Ba2Ca2GaSn (P-1)

This crystal was modelled from BaCaGa (C2/m) by replacing 50% of the Ga by Sn in an ordered pattern.

How was it computed?
Our DFT code relaxed the cell in r2SCAN, with our DFT code's soft PAW datasets, plane waves to 500 eV, Gaussian smearing of 0.1 eV. A copy was also relaxed with the hybrid HSE06 (our DFT code) and PBEsol (our DFT code).

Computing times, on virtual CPUs of a shared AMD EPYC server
Method | k-points | One run
r2SCAN (our DFT code) | 5×5×5 | 2.5 min on 2 CPUs
PBEsol (our DFT code) | 5×5×5 | 2.3 min on 1 CPU
r2SCAN+SOC (our DFT code) | 5×5×5 | 3.1 min on 6 CPUs
r2SCAN-L (VASP) | 5×5×5 | not given
HSE06 (our DFT code) | 5×5×5 | 95 s on 16 CPUs
One run is the wall time to compute the 12-atom cell from scratch, at fixed geometry with those k-points, plus any analysis of its bands, orbitals and charges, which differs between methods.

HSE06 tends to make a metal's bands too wide and its moments too large, so a GGA is often nearer to measurement. The density of states is a broadened average over interpolated bands, and can be 20% or more from the value at the Fermi level itself.

Where are the atoms?
The crystal is triclinic (P-1). Its primitive cell in POSCAR format:
Ba2Ca2GaSn
1.0
-7.5378 1.9923 -0.0932
-0.0014 7.9641 -0.0005
2.2167 3.9822 -7.5545
Ca Sn Ga Ba
4 2 2 4
Direct
0.7283 0.3492 0.4387
0.7268 0.8488 0.4374
0.2732 0.6512 0.5626
0.2717 0.1508 0.5613
0.0101 0.3971 0.702
0.9899 0.1029 0.298
0.0128 0.8954 0.7016
0.9872 0.6046 0.2984
0.7522 0.0899 0.9342
0.7559 0.5984 0.9351
0.2441 0.9016 0.0649
0.2478 0.4101 0.0658

What does the calculation predict?
Method | Formation energy (eV/atom) | Volume per atom (Å³) | Bulk modulus (GPa) | Density of states within 0.4 eV of E_F (states/eV per atom)
r2SCAN | −0.426 | 37.93 | n/a | 0.72
HSE06 | −0.379 | 38.15 | n/a | 0.62
PBEsol | −0.399 | 35.52 | 22 | 0.77

It has no band gap in r2SCAN. It has none in HSE06 either.

What is known of its stability?
At 0 K, r2SCAN finds no imaginary vibration at the zone centre. Its r2SCAN energy of mixing from BaCaGa and BaCaSn in the C2/m structure is −5 meV/atom.